Crystal record: Nd3NiGa10 (Pmmm)

The starting structure is Materials Project mp-1104426.

VASP relaxed the atoms and the lattice in PBE, with PBE PAW potentials (Ni_pv, Ga_d, Nd_3), a 520 eV cutoff, Gaussian smearing of 0.1 eV and 6×6×2 k-points along the computed cell's own vectors. The spins are collinear and spin–orbit coupling is left out, so no moment has an orbital part. An atom's moment is the part within a sphere round it, so the atoms' moments needn't add up to the cell's.

Computing times, on virtual CPUs of a shared Intel Xeon server
Method | k-points | Work | Runs | Total CPU time
PBE (VASP) | 6×6×2 | 1 cell of 14 atoms, relaxed | 7 | 14 h
A total includes any relaxation, mostly from another method's geometry, and further runs for band edges, spin states, other properties or references, whose cells and meshes can differ.

The 4f electrons of Nd are frozen in the core, as in Nd³⁺, so no computed moment includes theirs. By Hund's rules the free ion has 3.27 μB, from spin and orbit together, and a crystal's field can lower that. The PBE formation energy is against the pure elements, each relaxed by the same method, and has no fitted corrections. In a test on known compounds, such values lay typically 0.05 eV per atom from measured enthalpies, and over 0.18 in one case of ten. It doesn't show whether the crystal is stable against other compounds.

The crystal is orthorhombic (Pmmm). Its 14-atom cell in fractional coordinates:
a, b, c = 4.288, 4.259, 15.367 Å; α, β, γ = 90°, 90°, 90°
Ni 0 0 0
Ga 0.5 0.5 0.1845
Ga 0.5 0.5 0.8155
Ga 0.5 0.5 0.3425
Ga 0.5 0.5 0.6575
Ga 0 0.5 0.4197
Ga 0 0.5 0.5803
Ga 0 0.5 0.0851
Ga 0 0.5 0.9149
Ga 0.5 0 0.0847
Ga 0.5 0 0.9153
Nd 0.5 0 0.5
Nd 0 0 0.2495
Nd 0 0 0.7505

Spin moments in μB, without the 4f electrons of Nd, in the same order of atoms:
PBE: 0.00 0.00 0.00 0.00 0.00 0.00 0.00 0.00 0.00 0.00 0.00 0.00 0.00 0.00

Net spin moment of the 14-atom cell, without the 4f electrons of Nd: PBE gives 0.00 μB
Formation energy: PBE gives −0.557 eV/atom
Volume: PBE gives 20.05 Å³ per atom

In PBE the state given has no atom with a moment of 0.1 μB or more, and no gap or one of under 0.1 eV. Its spins started with sizes of 1.5 μB on Ni. The crystal was first relaxed from a start with parallel spins, and two other patterns of signs were then tried at that geometry. Both ended with much the same moments as the first. An order that wasn't tried may lie lower. The relaxation kept the symmetry of the atoms and their starting spins. Any distortions of under 0.02 Å were then averaged out.